Relaxed structures: YAuO2

In YAuO2, every O atom was replaced by S or Se. Each began in the structure of YAuO2, and the atoms and the lattice relaxed within its symmetry.

YAuO2 (R-3m), relaxed in WC (GPAW):
{"group": "R-3m", "cell": {"a": 3.523, "c": 18.105}, "sites": [["Au", "3b", 0, 0, 0.5], ["O", "6c", 0, 0, 0.3877], ["Y", "3a", 0, 0, 0]]}

YAuO2 (R-3m), relaxed in SCAN+rVV10 (VASP):
{"group": "R-3m", "cell": {"a": 3.553, "c": 17.886}, "sites": [["Au", "3b", 0, 0, 0.5], ["O", "6c", 0, 0, 0.3883], ["Y", "3a", 0, 0, 0]]}

YAuO2 (R-3m), relaxed in LAK (VASP):
{"group": "R-3m", "cell": {"a": 3.594, "c": 18.341}, "sites": [["Au", "3b", 0, 0, 0.5], ["O", "6c", 0, 0, 0.3882], ["Y", "3a", 0, 0, 0]]}

YAuS2 (R-3m), relaxed in SCAN+rVV10 (VASP):
{"group": "R-3m", "cell": {"a": 4.078, "c": 21.844}, "sites": [["Au", "3b", 0, 0, 0.5], ["S", "6c", 0, 0, 0.3968], ["Y", "3a", 0, 0, 0]]}

YAuS2 (R-3m), relaxed in LAK (VASP):
{"group": "R-3m", "cell": {"a": 4.139, "c": 22.204}, "sites": [["Au", "3b", 0, 0, 0.5], ["S", "6c", 0, 0, 0.396], ["Y", "3a", 0, 0, 0]]}

YAuSe2 (R-3m), relaxed in SCAN+rVV10 (VASP):
{"group": "R-3m", "cell": {"a": 4.224, "c": 23.07}, "sites": [["Au", "3b", 0, 0, 0.5], ["Se", "6c", 0, 0, 0.3973], ["Y", "3a", 0, 0, 0]]}

YAuSe2 (R-3m), relaxed in LAK (VASP):
{"group": "R-3m", "cell": {"a": 4.305, "c": 23.463}, "sites": [["Au", "3b", 0, 0, 0.5], ["Se", "6c", 0, 0, 0.3965], ["Y", "3a", 0, 0, 0]]}
